Crystal record: Mg2Sc3Cu (P4/mmm)

The starting structure is a calculated one from the Alexandria database (agm005713614).

Our DFT code relaxed the cell in r2SCAN, with our DFT code's soft PAW datasets, plane waves to 500 eV, Gaussian smearing of 0.1 eV. A copy was also relaxed with PBEsol (our DFT code).

Computing times, on virtual CPUs of a shared AMD EPYC server
Method | k-points | One run
r2SCAN (our DFT code) | 11×11×3 | 32 s on 1 CPU
PBEsol (our DFT code) | 11×11×3 | 20 s on 1 CPU
r2SCAN+SOC (our DFT code) | 11×11×3 | 56 s on 1 CPU
MS-PBEl (VASP) | 11×11×3 | not given
HSE06 (our DFT code) | 9×9×3 | 34 s on 4 CPUs
One run is the wall time to compute the 6-atom cell from scratch, at fixed geometry with those k-points, plus any analysis of its bands, orbitals and charges, which differs between methods.

The plasma energy is the unscreened one, from the bands' slopes on the Fermi surface, which was sampled on a fine grid of its own, and not on the k-mesh. It is not the plasmon's energy, which is shifted by transitions between bands. Among metals that have been measured, Drude fits to optical data mostly come within 10% of such values for simple and noble metals. They are up to about 40% lower for transition metals and their compounds, and lower still for strongly correlated ones. The mean over directions is a root mean square, and can be far from the value in any one direction: here the values in the basal plane and along c differ by a factor of up to 1.6. The product ρλ of resistivity and mean free path follows from the Fermi surface alone, which was sampled on a fine grid of its own, and not on the k-mesh. It assumes one mean free path λ for all electrons, and gives neither ρ nor λ by itself. The smaller it is, the less resistivity a thin film's or wire's surfaces add. As a guide to real films it is rough: among metals that have been measured, fits to resistivity against thickness match it for some, and are larger for most, at times tenfold. The mean over directions is a harmonic one, and can be far from the value in any one direction: here the values in the basal plane and along c differ by a factor of up to 1.7.

Property | r2SCAN | PBEsol
Formation energy (eV/atom) | −0.124 | −0.102
Volume per atom (Å³) | 21.32 | 20.75
Drude plasma energy (mean over directions), in eV | 3.52 | 3.30
Resistivity times mean free path, ρλ (mean over directions), in 10⁻¹⁶ Ω m² | 16.8 | 16.1

It has no band gap in r2SCAN, and the states at the Fermi level are mainly Sc d. It has none in HSE06 either.

At 0 K, PBEsol finds an imaginary vibration in a supercell of 192 atoms, which may only come from too few k-points.

The crystal is tetragonal (P4/mmm). Its primitive cell in POSCAR format:
Mg2Sc3Cu
1.0
3.2783 0 0
0 3.2783 0
0 0 11.9014
Mg Sc Cu
2 3 1
Direct
0.5 0.5 0.1823
0.5 0.5 0.8177
0 0 0
0 0 0.3702
0 0 0.6298
0.5 0.5 0.5